Relaxed structures: AlAs

One point defect at a time was put into strained AlAs: Al vacancy; As vacancy; Al interstitial. The perfect cell has 32 atoms. Its lattice was held, and the atoms relaxed.

AlAs (I-4m2), under -1% of biaxial strain in the (001) plane, relaxed in PBEsol (GPAW):
{"group": "I-4m2", "cell": {"a": 3.974, "c": 5.75}, "sites": [["Al", "2a", 0, 0, 0], ["As", "2c", 0, 0.5, 0.25]]}

A neutral Al vacancy in AlAs (I-4m2), under -1% of biaxial strain in the (001) plane, 32-atom cell, spin-polarized, relaxed in PBEsol (GPAW):
{"group": "I-42m", "cell": {"a": 11.239, "c": 11.5}, "sites": [["Al", "2b", 0, 0, 0.5], ["Al", "4c", 0, 0.5, 0], ["Al", "8i", 0.2386, 0.2386, 0.9996], ["Al", "16j", 0.0015, 0.246, 0.7487], ["As", "8i", 0.1071, 0.1071, 0.8784], ["As", "8i", 0.1302, 0.1302, 0.3794], ["As", "16j", 0.1235, 0.3722, 0.1259]]}

A neutral As vacancy in AlAs (I-4m2), under -1% of biaxial strain in the (001) plane, 32-atom cell, spin-polarized, relaxed in PBEsol (GPAW):
{"group": "I-42m", "cell": {"a": 11.239, "c": 11.5}, "sites": [["Al", "8i", 0.0988, 0.0988, 0.1281], ["Al", "8i", 0.1323, 0.1323, 0.6195], ["Al", "16j", 0.1237, 0.3701, 0.8752], ["As", "2b", 0, 0, 0.5], ["As", "4c", 0, 0.5, 0], ["As", "8i", 0.2333, 0.2333, 0.0037], ["As", "16j", 0.0001, 0.2482, 0.7459]]}

A neutral Al interstitial in AlAs (I-4m2), under -1% of biaxial strain in the (001) plane, 32-atom cell, relaxed in PBEsol (GPAW):
{"group": "I-42m", "cell": {"a": 11.239, "c": 11.5}, "sites": [["Al", "2b", 0, 0, 0.5], ["Al", "8i", 0.1234, 0.1234, 0.8755], ["Al", "8i", 0.1355, 0.1355, 0.3649], ["Al", "16j", 0.1234, 0.376, 0.1243], ["As", "4d", 0, 0.5, 0.25], ["As", "4e", 0, 0, 0.2521], ["As", "8f", 0, 0.2496, 0], ["As", "8g", 0, 0.2499, 0.5], ["As", "8i", 0.2427, 0.2427, 0.7429]]}
